Relaxed structures: In3N2P

In In3N2P, one In atom in 18 (site 3 of 6) was replaced by Si, Cd or Pb. All runs used one cell of 36 atoms, in which the atoms and the lattice relaxed.

In3N2P (P3m1), relaxed in HSE06:
{"group": "P3m1", "cell": {"a": 3.728, "c": 18.376}, "sites": [["In", "1a", 0, 0, 0.1656], ["In", "1a", 0, 0, 0.4653], ["In", "1a", 0, 0, 0.8668], ["In", "1c", "2/3", "1/3", 0.0167], ["In", "1c", "2/3", "1/3", 0.315], ["In", "1c", "2/3", "1/3", 0.6643], ["N", "1a", 0, 0, 0.0478], ["N", "1a", 0, 0, 0.3477], ["N", "1c", "2/3", "1/3", 0.1974], ["N", "1c", "2/3", "1/3", 0.8988], ["P", "1a", 0, 0, 0.7269], ["P", "1c", "2/3", "1/3", 0.5278]]}

Si substituting for In (site 3 of 6) in In3N2P (P3m1), 1 in 18, relaxed in r2SCAN:
{"group": "P31m", "cell": {"a": 6.456, "c": 18.259}, "sites": [["In", "1a", 0, 0, 0.1644], ["In", "1a", 0, 0, 0.8693], ["In", "2b", "1/3", "2/3", 0.1683], ["In", "2b", "1/3", "2/3", 0.4655], ["In", "2b", "1/3", "2/3", 0.8635], ["In", "3c", 0, 0.3243, 0.6622], ["In", "3c", 0, 0.3329, 0.3184], ["In", "3c", 0, 0.3363, 0.0165], ["N", "1a", 0, 0, 0.0456], ["N", "1a", 0, 0, 0.3681], ["N", "2b", "1/3", "2/3", 0.0494], ["N", "2b", "1/3", "2/3", 0.3483], ["N", "3c", 0, 0.3291, 0.2005], ["N", "3c", 0, 0.3361, 0.8971], ["P", "1a", 0, 0, 0.729], ["P", "2b", "1/3", "2/3", 0.7206], ["P", "3c", 0, 0.3023, 0.5212], ["Si", "1a", 0, 0, 0.464]]}

Si substituting for In (site 3 of 6) in In3N2P (P3m1), 1 in 18, relaxed in PBEsol:
{"group": "P31m", "cell": {"a": 6.424, "c": 18.232}, "sites": [["In", "1a", 0, 0, 0.1307], ["In", "1a", 0, 0, 0.8356], ["In", "2b", "1/3", "2/3", 0.1365], ["In", "2b", "1/3", "2/3", 0.5346], ["In", "2b", "1/3", "2/3", 0.8316], ["In", "3c", 0, 0.6637, 0.9836], ["In", "3c", 0, 0.6674, 0.6815], ["In", "3c", 0, 0.6758, 0.3383], ["N", "1a", 0, 0, 0.6325], ["N", "1a", 0, 0, 0.9544], ["N", "2b", "1/3", "2/3", 0.6517], ["N", "2b", "1/3", "2/3", 0.9506], ["N", "3c", 0, 0.6639, 0.1029], ["N", "3c", 0, 0.6708, 0.7995], ["P", "1a", 0, 0, 0.2706], ["P", "2b", "1/3", "2/3", 0.2789], ["P", "3c", 0, 0.6974, 0.4783], ["Si", "1a", 0, 0, 0.5361]]}

Si substituting for In (site 3 of 6) in In3N2P (P3m1), 1 in 18, relaxed in HSE06:
{"group": "P31m", "cell": {"a": 6.437, "c": 18.238}, "sites": [["In", "1a", 0, 0, 0.1646], ["In", "1a", 0, 0, 0.8693], ["In", "2b", "1/3", "2/3", 0.1681], ["In", "2b", "1/3", "2/3", 0.4653], ["In", "2b", "1/3", "2/3", 0.8638], ["In", "3c", 0, 0.3244, 0.6622], ["In", "3c", 0, 0.3337, 0.3183], ["In", "3c", 0, 0.3361, 0.0164], ["N", "1a", 0, 0, 0.0461], ["N", "1a", 0, 0, 0.3676], ["N", "2b", "1/3", "2/3", 0.0494], ["N", "2b", "1/3", "2/3", 0.3484], ["N", "3c", 0, 0.3293, 0.2007], ["N", "3c", 0, 0.3359, 0.8973], ["P", "1a", 0, 0, 0.729], ["P", "2b", "1/3", "2/3", 0.7208], ["P", "3c", 0, 0.3022, 0.5211], ["Si", "1a", 0, 0, 0.4634]]}

Cd substituting for In (site 3 of 6) in In3N2P (P3m1), 1 in 18, relaxed in r2SCAN:
{"group": "P31m", "cell": {"a": 6.433, "c": 18.516}, "sites": [["Cd", "1a", 0, 0, 0.4555], ["In", "1a", 0, 0, 0.168], ["In", "1a", 0, 0, 0.8671], ["In", "2b", "1/3", "2/3", 0.1647], ["In", "2b", "1/3", "2/3", 0.4677], ["In", "2b", "1/3", "2/3", 0.8678], ["In", "3c", 0, 0.3321, 0.0173], ["In", "3c", 0, 0.3337, 0.6635], ["In", "3c", 0, 0.3359, 0.3144], ["N", "1a", 0, 0, 0.0497], ["N", "1a", 0, 0, 0.3375], ["N", "2b", "1/3", "2/3", 0.0473], ["N", "2b", "1/3", "2/3", 0.3502], ["N", "3c", 0, 0.3328, 0.8995], ["N", "3c", 0, 0.3366, 0.197], ["P", "1a", 0, 0, 0.7282], ["P", "2b", "1/3", "2/3", 0.7282], ["P", "3c", 0, 0.3217, 0.529]]}

Cd substituting for In (site 3 of 6) in In3N2P (P3m1), 1 in 18, relaxed in PBEsol:
{"group": "P31m", "cell": {"a": 6.394, "c": 18.525}, "sites": [["Cd", "1a", 0, 0, 0.5459], ["In", "1a", 0, 0, 0.1329], ["In", "1a", 0, 0, 0.8322], ["In", "2b", "1/3", "2/3", 0.1321], ["In", "2b", "1/3", "2/3", 0.5324], ["In", "2b", "1/3", "2/3", 0.8355], ["In", "3c", 0, 0.6634, 0.6856], ["In", "3c", 0, 0.6664, 0.3369], ["In", "3c", 0, 0.6679, 0.9829], ["N", "1a", 0, 0, 0.6622], ["N", "1a", 0, 0, 0.9503], ["N", "2b", "1/3", "2/3", 0.6493], ["N", "2b", "1/3", "2/3", 0.9527], ["N", "3c", 0, 0.6635, 0.8027], ["N", "3c", 0, 0.6671, 0.1006], ["P", "1a", 0, 0, 0.2713], ["P", "2b", "1/3", "2/3", 0.2714], ["P", "3c", 0, 0.6817, 0.4708]]}

Cd substituting for In (site 3 of 6) in In3N2P (P3m1), 1 in 18, relaxed in HSE06:
{"group": "P31m", "cell": {"a": 6.413, "c": 18.492}, "sites": [["Cd", "1a", 0, 0, 0.5445], ["In", "1a", 0, 0, 0.133], ["In", "1a", 0, 0, 0.8322], ["In", "2b", "1/3", "2/3", 0.1323], ["In", "2b", "1/3", "2/3", 0.5325], ["In", "2b", "1/3", "2/3", 0.8353], ["In", "3c", 0, 0.6644, 0.6857], ["In", "3c", 0, 0.6663, 0.3364], ["In", "3c", 0, 0.6678, 0.9829], ["N", "1a", 0, 0, 0.6623], ["N", "1a", 0, 0, 0.9503], ["N", "2b", "1/3", "2/3", 0.6499], ["N", "2b", "1/3", "2/3", 0.9525], ["N", "3c", 0, 0.6635, 0.8029], ["N", "3c", 0, 0.6671, 0.1004], ["P", "1a", 0, 0, 0.2718], ["P", "2b", "1/3", "2/3", 0.2717], ["P", "3c", 0, 0.6781, 0.4709]]}

Pb substituting for In (site 3 of 6) in In3N2P (P3m1), 1 in 18, relaxed in r2SCAN:
{"group": "P31m", "cell": {"a": 6.497, "c": 18.501}, "sites": [["In", "1a", 0, 0, 0.1324], ["In", "1a", 0, 0, 0.8357], ["In", "2b", "1/3", "2/3", 0.1317], ["In", "2b", "1/3", "2/3", 0.5378], ["In", "2b", "1/3", "2/3", 0.8361], ["In", "3c", 0, 0.6649, 0.6874], ["In", "3c", 0, 0.6655, 0.3317], ["In", "3c", 0, 0.6671, 0.9835], ["N", "1a", 0, 0, 0.6532], ["N", "1a", 0, 0, 0.953], ["N", "2b", "1/3", "2/3", 0.6536], ["N", "2b", "1/3", "2/3", 0.9535], ["N", "3c", 0, 0.6664, 0.8041], ["N", "3c", 0, 0.6672, 0.1012], ["P", "1a", 0, 0, 0.2728], ["P", "2b", "1/3", "2/3", 0.2714], ["P", "3c", 0, 0.6545, 0.47], ["Pb", "1a", 0, 0, 0.5314]]}

Pb substituting for In (site 3 of 6) in In3N2P (P3m1), 1 in 18, relaxed in PBEsol:
{"group": "P31m", "cell": {"a": 6.459, "c": 18.497}, "sites": [["In", "1a", 0, 0, 0.1645], ["In", "1a", 0, 0, 0.8676], ["In", "2b", "1/3", "2/3", 0.1639], ["In", "2b", "1/3", "2/3", 0.4616], ["In", "2b", "1/3", "2/3", 0.8687], ["In", "3c", 0, 0.3328, 0.0165], ["In", "3c", 0, 0.3344, 0.3126], ["In", "3c", 0, 0.3352, 0.6675], ["N", "1a", 0, 0, 0.0472], ["N", "1a", 0, 0, 0.3465], ["N", "2b", "1/3", "2/3", 0.0465], ["N", "2b", "1/3", "2/3", 0.3462], ["N", "3c", 0, 0.3327, 0.8988], ["N", "3c", 0, 0.3338, 0.1959], ["P", "1a", 0, 0, 0.7274], ["P", "2b", "1/3", "2/3", 0.7294], ["P", "3c", 0, 0.3475, 0.5305], ["Pb", "1a", 0, 0, 0.4686]]}

Pb substituting for In (site 3 of 6) in In3N2P (P3m1), 1 in 18, relaxed in HSE06:
{"group": "P31m", "cell": {"a": 6.48, "c": 18.472}, "sites": [["In", "1a", 0, 0, 0.164], ["In", "1a", 0, 0, 0.8679], ["In", "2b", "1/3", "2/3", 0.1641], ["In", "2b", "1/3", "2/3", 0.4617], ["In", "2b", "1/3", "2/3", 0.8682], ["In", "3c", 0, 0.3332, 0.0164], ["In", "3c", 0, 0.3341, 0.6682], ["In", "3c", 0, 0.3349, 0.3127], ["N", "1a", 0, 0, 0.047], ["N", "1a", 0, 0, 0.3486], ["N", "2b", "1/3", "2/3", 0.0469], ["N", "2b", "1/3", "2/3", 0.3463], ["N", "3c", 0, 0.333, 0.8988], ["N", "3c", 0, 0.3331, 0.1962], ["P", "1a", 0, 0, 0.7273], ["P", "2b", "1/3", "2/3", 0.7283], ["P", "3c", 0, 0.3447, 0.5294], ["Pb", "1a", 0, 0, 0.4688]]}
